Relaxed structures: Cs3ZnH5

In Cs3ZnH5, one Zn atom in 4 was replaced by Ga or Au. All runs used one cell of 36 atoms, in which the atoms and the lattice relaxed.

Ga substituting for Zn in Cs3ZnH5 (I4/mcm), 1 in 4, relaxed in r2SCAN:
{"group": "P-42m", "cell": {"a": 8.275, "c": 12.33}, "sites": [["Cs", "2e", 0, 0.5, 0], ["Cs", "2f", 0, 0.5, 0.5], ["Cs", "4n", 0.1845, 0.1845, 0.7617], ["Cs", "4n", 0.3232, 0.3232, 0.2481], ["Ga", "1c", 0, 0, 0.5], ["H", "4m", 0, 0.5, 0.2509], ["H", "4n", 0.111, 0.111, 0.424], ["H", "4n", 0.1146, 0.1146, 0.0792], ["H", "4n", 0.3845, 0.3845, 0.5787], ["H", "4n", 0.3857, 0.3857, 0.9209], ["Zn", "1a", 0, 0, 0], ["Zn", "1b", 0.5, 0.5, 0.5], ["Zn", "1d", 0.5, 0.5, 0]]}

Ga substituting for Zn in Cs3ZnH5 (I4/mcm), 1 in 4, relaxed in PBEsol:
{"group": "P-42m", "cell": {"a": 8.108, "c": 12.121}, "sites": [["Cs", "2e", 0, 0.5, 0], ["Cs", "2f", 0, 0.5, 0.5], ["Cs", "4n", 0.1838, 0.1838, 0.7611], ["Cs", "4n", 0.3236, 0.3236, 0.2479], ["Ga", "1c", 0, 0, 0.5], ["H", "4m", 0, 0.5, 0.2508], ["H", "4n", 0.114, 0.114, 0.4226], ["H", "4n", 0.1168, 0.1168, 0.0807], ["H", "4n", 0.3823, 0.3823, 0.5802], ["H", "4n", 0.3835, 0.3835, 0.9194], ["Zn", "1a", 0, 0, 0], ["Zn", "1b", 0.5, 0.5, 0.5], ["Zn", "1d", 0.5, 0.5, 0]]}

Ga substituting for Zn in Cs3ZnH5 (I4/mcm), 1 in 4, relaxed in r2SCAN+D3(BJ):
{"group": "P-42m", "cell": {"a": 8.18, "c": 12.241}, "sites": [["Cs", "2e", 0, 0.5, 0], ["Cs", "2f", 0, 0.5, 0.5], ["Cs", "4n", 0.1843, 0.1843, 0.761], ["Cs", "4n", 0.3227, 0.3227, 0.2482], ["Ga", "1c", 0, 0, 0.5], ["H", "4m", 0, 0.5, 0.2511], ["H", "4n", 0.1122, 0.1122, 0.4236], ["H", "4n", 0.1159, 0.1159, 0.0795], ["H", "4n", 0.3832, 0.3832, 0.5789], ["H", "4n", 0.3844, 0.3844, 0.9207], ["Zn", "1a", 0, 0, 0], ["Zn", "1b", 0.5, 0.5, 0.5], ["Zn", "1d", 0.5, 0.5, 0]]}

Au substituting for Zn in Cs3ZnH5 (I4/mcm), 1 in 4, spin-polarized, relaxed in r2SCAN:
{"group": "P-42m", "cell": {"a": 8.249, "c": 12.394}, "sites": [["Au", "1c", 0, 0, 0.5], ["Cs", "2e", 0, 0.5, 0], ["Cs", "2f", 0, 0.5, 0.5], ["Cs", "4n", 0.182, 0.182, 0.7582], ["Cs", "4n", 0.3229, 0.3229, 0.2493], ["H", "4m", 0, 0.5, 0.249], ["H", "4n", 0.1055, 0.1055, 0.403], ["H", "4n", 0.1154, 0.1154, 0.078], ["H", "4n", 0.3853, 0.3853, 0.579], ["H", "4n", 0.3855, 0.3855, 0.9215], ["Zn", "1a", 0, 0, 0], ["Zn", "1b", 0.5, 0.5, 0.5], ["Zn", "1d", 0.5, 0.5, 0]]}

Au substituting for Zn in Cs3ZnH5 (I4/mcm), 1 in 4, spin-polarized, relaxed in PBEsol:
{"group": "P-42m", "cell": {"a": 8.087, "c": 12.16}, "sites": [["Au", "1c", 0, 0, 0.5], ["Cs", "2e", 0, 0.5, 0], ["Cs", "2f", 0, 0.5, 0.5], ["Cs", "4n", 0.1813, 0.1813, 0.7565], ["Cs", "4n", 0.3232, 0.3232, 0.2492], ["H", "4m", 0, 0.5, 0.2483], ["H", "4n", 0.1086, 0.1086, 0.4018], ["H", "4n", 0.1175, 0.1175, 0.0797], ["H", "4n", 0.3833, 0.3833, 0.5809], ["H", "4n", 0.3834, 0.3834, 0.9198], ["Zn", "1a", 0, 0, 0], ["Zn", "1b", 0.5, 0.5, 0.5], ["Zn", "1d", 0.5, 0.5, 0]]}

Au substituting for Zn in Cs3ZnH5 (I4/mcm), 1 in 4, spin-polarized, relaxed in r2SCAN+D3(BJ):
{"group": "P-42m", "cell": {"a": 8.168, "c": 12.287}, "sites": [["Au", "1c", 0, 0, 0.5], ["Cs", "2e", 0, 0.5, 0], ["Cs", "2f", 0, 0.5, 0.5], ["Cs", "4n", 0.182, 0.182, 0.758], ["Cs", "4n", 0.323, 0.323, 0.2493], ["H", "4m", 0, 0.5, 0.2489], ["H", "4n", 0.1065, 0.1065, 0.4023], ["H", "4n", 0.1165, 0.1165, 0.0783], ["H", "4n", 0.3842, 0.3842, 0.5794], ["H", "4n", 0.3844, 0.3844, 0.9212], ["Zn", "1a", 0, 0, 0], ["Zn", "1b", 0.5, 0.5, 0.5], ["Zn", "1d", 0.5, 0.5, 0]]}
